Relaxed structures: BaSnO3

In BaSnO3, one Sn atom in 7 was replaced by Ni, Zr or Nb. All runs used one cell of 35 atoms, in which the atoms and the lattice relaxed.

Ni substituting for Sn in BaSnO3 (Pm-3m), 1 in 7, relaxed in PBEsol (VASP):
{"group": "R-3", "cell": {"a": 15.333, "c": 7.103}, "sites": [["Ba", "3b", 0, 0, 0.5], ["Ba", "18f", 0.0464, 0.2324, 0.1633], ["Ni", "3a", 0, 0, 0], ["O", "9d", 0, 0.5, 0.5], ["O", "18f", 0.0229, 0.114, 0.8411], ["O", "18f", 0.0248, 0.6182, 0.8321], ["O", "18f", 0.0707, 0.858, 0.5017], ["Sn", "18f", 0.0467, 0.2369, 0.6683]]}

Zr substituting for Sn in BaSnO3 (Pm-3m), 1 in 7, relaxed in PBEsol (VASP):
{"group": "R-3", "cell": {"a": 15.499, "c": 7.175}, "sites": [["Ba", "3b", 0, 0, 0.5], ["Ba", "18f", 0.0479, 0.2395, 0.1676], ["O", "9d", 0, 0.5, 0.5], ["O", "18f", 0.0236, 0.619, 0.8325], ["O", "18f", 0.0239, 0.1197, 0.8323], ["O", "18f", 0.0714, 0.8571, 0.4996], ["Sn", "18f", 0.0477, 0.2381, 0.6669], ["Zr", "3a", 0, 0, 0]]}

Nb substituting for Sn in BaSnO3 (Pm-3m), 1 in 7, relaxed in PBEsol (VASP):
{"group": "R-3", "cell": {"a": 15.544, "c": 7.194}, "sites": [["Ba", "3b", 0, 0, 0.5], ["Ba", "18f", 0.0482, 0.2405, 0.1678], ["Nb", "3a", 0, 0, 0], ["O", "9d", 0, 0.5, 0.5], ["O", "18f", 0.0235, 0.1144, 0.8397], ["O", "18f", 0.0253, 0.6186, 0.8341], ["O", "18f", 0.0699, 0.8577, 0.5017], ["Sn", "18f", 0.0479, 0.2377, 0.6671]]}
